Relaxed structures: Mg4IrNiIn2

In Mg4IrNiIn2, one Mg atom in 16 (next to 3 In, 3 Ir, 4 Mg and 1 Ni) was replaced by Mn, Ag or Cd. All runs used one cell of 32 atoms, in which the atoms and the lattice relaxed.

Mn substituting for Mg (next to 3 In, 3 Ir, 4 Mg and 1 Ni) in Mg4IrNiIn2 (P-6m2), 1 in 16, spin-polarized, relaxed in r2SCAN:
{"group": "P3m1", "cell": {"a": 9.087, "c": 8.376}, "sites": [["In", "1c", "2/3", "1/3", 0.4421], ["In", "1c", "2/3", "1/3", 0.9664], ["In", "3d", 0.1669, 0.3337, 0.0126], ["In", "3d", 0.1683, 0.3366, 0.5306], ["Ir", "1b", "1/3", "2/3", 0.4896], ["Ir", "3d", 0.3319, 0.166, 0.5029], ["Mg", "1a", 0, 0, 0.3165], ["Mg", "1b", "1/3", "2/3", 0.1614], ["Mg", "1b", "1/3", "2/3", 0.8122], ["Mg", "3d", 0.0203, 0.5102, 0.3327], ["Mg", "3d", 0.3035, 0.1517, 0.8276], ["Mg", "3d", 0.354, 0.177, 0.175], ["Mg", "3d", 0.5184, 0.0369, 0.6762], ["Mn", "1a", 0, 0, 0.6456], ["Ni", "1a", 0, 0, 0.9887], ["Ni", "3d", 0.5, 0, 0.0015]]}

Mn substituting for Mg (next to 3 In, 3 Ir, 4 Mg and 1 Ni) in Mg4IrNiIn2 (P-6m2), 1 in 16, spin-polarized, relaxed in PBEsol:
{"group": "P3m1", "cell": {"a": 9.038, "c": 8.347}, "sites": [["In", "1c", "2/3", "1/3", 0.0408], ["In", "1c", "2/3", "1/3", 0.5604], ["In", "3d", 0.1668, 0.3336, 0.9835], ["In", "3d", 0.1688, 0.3377, 0.4606], ["Ir", "1b", "1/3", "2/3", 0.5095], ["Ir", "3d", 0.3303, 0.1652, 0.4989], ["Mg", "1a", 0, 0, 0.6909], ["Mg", "1b", "1/3", "2/3", 0.1872], ["Mg", "1b", "1/3", "2/3", 0.8374], ["Mg", "3d", 0.0214, 0.5107, 0.6654], ["Mg", "3d", 0.2918, 0.1459, 0.1761], ["Mg", "3d", 0.3589, 0.1794, 0.8273], ["Mg", "3d", 0.5218, 0.0436, 0.3212], ["Mn", "1a", 0, 0, 0.3731], ["Ni", "1a", 0, 0, 0.0102], ["Ni", "3d", 0.0001, 0.5, 0.9971]]}

Ag substituting for Mg (next to 3 In, 3 Ir, 4 Mg and 1 Ni) in Mg4IrNiIn2 (P-6m2), 1 in 16, relaxed in r2SCAN:
{"group": "P3m1", "cell": {"a": 9.071, "c": 8.41}, "sites": [["Ag", "1a", 0, 0, 0.3282], ["In", "1c", "2/3", "1/3", 0.0296], ["In", "1c", "2/3", "1/3", 0.5821], ["In", "3d", 0.167, 0.3341, 0.4612], ["In", "3d", 0.1676, 0.3352, 0.9897], ["Ir", "1b", "1/3", "2/3", 0.5157], ["Ir", "3d", 0.3401, 0.1701, 0.5032], ["Mg", "1a", 0, 0, 0.6605], ["Mg", "1b", "1/3", "2/3", 0.1936], ["Mg", "1b", "1/3", "2/3", 0.8438], ["Mg", "3d", 0.0233, 0.5116, 0.6698], ["Mg", "3d", 0.3022, 0.1511, 0.1734], ["Mg", "3d", 0.344, 0.172, 0.8268], ["Mg", "3d", 0.5231, 0.0462, 0.3278], ["Ni", "1a", 0, 0, 0.9815], ["Ni", "3d", 0.0005, 0.5003, 0.0033]]}

Ag substituting for Mg (next to 3 In, 3 Ir, 4 Mg and 1 Ni) in Mg4IrNiIn2 (P-6m2), 1 in 16, relaxed in PBEsol:
{"group": "P3m1", "cell": {"a": 9.039, "c": 8.374}, "sites": [["Ag", "1a", 0, 0, 0.3316], ["In", "1c", "2/3", "1/3", 0.03], ["In", "1c", "2/3", "1/3", 0.5812], ["In", "3d", 0.1671, 0.3342, 0.4607], ["In", "3d", 0.1676, 0.3351, 0.9889], ["Ir", "1b", "1/3", "2/3", 0.5149], ["Ir", "3d", 0.3397, 0.1699, 0.5032], ["Mg", "1a", 0, 0, 0.6632], ["Mg", "1b", "1/3", "2/3", 0.1931], ["Mg", "1b", "1/3", "2/3", 0.8431], ["Mg", "3d", 0.0231, 0.5116, 0.67], ["Mg", "3d", 0.3005, 0.1502, 0.1739], ["Mg", "3d", 0.3448, 0.1724, 0.8271], ["Mg", "3d", 0.5236, 0.0471, 0.3264], ["Ni", "1a", 0, 0, 0.9844], ["Ni", "3d", 0.0004, 0.5002, 0.0027]]}

Cd substituting for Mg (next to 3 In, 3 Ir, 4 Mg and 1 Ni) in Mg4IrNiIn2 (P-6m2), 1 in 16, relaxed in r2SCAN:
{"group": "P3m1", "cell": {"a": 9.104, "c": 8.414}, "sites": [["Cd", "1a", 0, 0, 0.6818], ["In", "1c", "2/3", "1/3", 0.4414], ["In", "1c", "2/3", "1/3", 0.9844], ["In", "3d", 0.1673, 0.3346, 0.5194], ["In", "3d", 0.1674, 0.3348, 0.0079], ["Ir", "1b", "1/3", "2/3", 0.4874], ["Ir", "3d", 0.3367, 0.1684, 0.5006], ["Mg", "1a", 0, 0, 0.3342], ["Mg", "1b", "1/3", "2/3", 0.1598], ["Mg", "1b", "1/3", "2/3", 0.8105], ["Mg", "3d", 0.0174, 0.5087, 0.3273], ["Mg", "3d", 0.3201, 0.16, 0.8304], ["Mg", "3d", 0.3402, 0.1701, 0.1766], ["Mg", "3d", 0.5142, 0.0284, 0.6709], ["Ni", "1a", 0, 0, 0.0104], ["Ni", "3d", 0.0002, 0.5001, 0.997]]}

Cd substituting for Mg (next to 3 In, 3 Ir, 4 Mg and 1 Ni) in Mg4IrNiIn2 (P-6m2), 1 in 16, relaxed in PBEsol:
{"group": "P3m1", "cell": {"a": 9.072, "c": 8.375}, "sites": [["Cd", "1a", 0, 0, 0.6798], ["In", "1c", "2/3", "1/3", 0.4422], ["In", "1c", "2/3", "1/3", 0.9828], ["In", "3d", 0.1673, 0.3346, 0.52], ["In", "3d", 0.1674, 0.3348, 0.0082], ["Ir", "1b", "1/3", "2/3", 0.488], ["Ir", "3d", 0.3366, 0.1683, 0.5005], ["Mg", "1a", 0, 0, 0.3322], ["Mg", "1b", "1/3", "2/3", 0.1603], ["Mg", "1b", "1/3", "2/3", 0.8108], ["Mg", "3d", 0.0174, 0.5087, 0.327], ["Mg", "3d", 0.3185, 0.1592, 0.8299], ["Mg", "3d", 0.341, 0.1705, 0.1764], ["Mg", "3d", 0.5144, 0.0288, 0.6722], ["Ni", "1a", 0, 0, 0.0084], ["Ni", "3d", 0.0001, 0.5001, 0.9976]]}
